Relaxed structures: In2BP2As

In In2BP2As, a fraction x of the B atoms was replaced by Al. Every composition used one cell of 12 atoms with 2 of these sites, and the atoms and the lattice relaxed.

In4AlBP4As2 (P1), relaxed in PBEsol (VASP):
12
Lattice="6.6196 -1.9813 0.0163 4.2258 1.9828 5.1335 -2.3963 -3.9695 5.12" pbc="T T T"
Al 6.647 -1.977 0.078
As 3.234 -1.983 3.305
In 0.555 -1.994 3.393
In 7.028 0.009 3.383
P 6.242 -1.98 4.744
P -0.09 -3.97 4.799
B 4.289 -1.982 5.162
P 3.781 -3.724 6.133
P 3.76 -0.241 6.164
In 1.368 -3.954 6.839
In 7.87 -2.005 6.769
As 7.207 -3.974 8.292

In4AlBP4As2 (P1), relaxed in r2SCAN (VASP):
12
Lattice="6.6434 -1.9871 0.0126 4.2379 1.988 5.1566 -2.4068 -3.9776 5.1453" pbc="T T T"
Al 0.03 0.005 0.05
As 3.237 -1.985 3.316
In 0.554 -1.998 3.412
In 7.066 0.008 3.397
P -0.1 -3.981 4.815
P 6.267 -1.984 4.767
B 4.302 -1.987 5.18
P 3.788 -3.745 6.169
P 3.768 -0.227 6.198
In 7.893 -2.007 6.805
In 1.361 -3.963 6.866
As 7.241 -3.985 8.328

In2AlP2As (P1), relaxed in HSE06 (VASP):
12
Lattice="6.8161 -2.051 0.0079 4.3437 2.0511 5.2742 -2.4727 -4.1026 5.2667" pbc="T T T"
Al 0.035 0 0.046
As 3.151 -2.051 3.198
In 0.538 -2.052 3.501
In 7.355 0 3.509
P -0.121 -4.103 4.856
P 6.695 -2.051 4.864
Al 4.379 -2.051 5.32
P 3.803 -4.102 6.457
P 3.803 0 6.457
In 1.297 -4.102 6.982
In 8.113 -2.051 6.989
As 7.495 -4.102 8.472

In2AlP2As (started in P1), relaxed in PBEsol (VASP):
{"group": "Cm", "cell": {"a": 13.604, "b": 4.097, "c": 5.805, "beta": 115.08}, "sites": [["Al", "2a", 0.4957, 0.5, 0.9903], ["As", "2a", 0.1591, 0, 0.394], ["In", "2a", 0.1647, 0.5, 0.6759], ["In", "2a", 0.3402, 0, 0.3357], ["P", "2a", 0.3416, 0.5, 0.0787], ["P", "2a", 0.499, 0, 0.7754]]}

In2AlP2As (started in P1), relaxed in r2SCAN (VASP):
{"group": "Cm", "cell": {"a": 13.642, "b": 4.105, "c": 5.824, "beta": 115.09}, "sites": [["Al", "2a", 0.0042, 0, 0.0088], ["As", "2a", 0.3414, 0.5, 0.6068], ["In", "2a", 0.16, 0.5, 0.6642], ["In", "2a", 0.3354, 0, 0.3245], ["P", "2a", 0.0011, 0.5, 0.2238], ["P", "2a", 0.1581, 0, 0.9217]]}
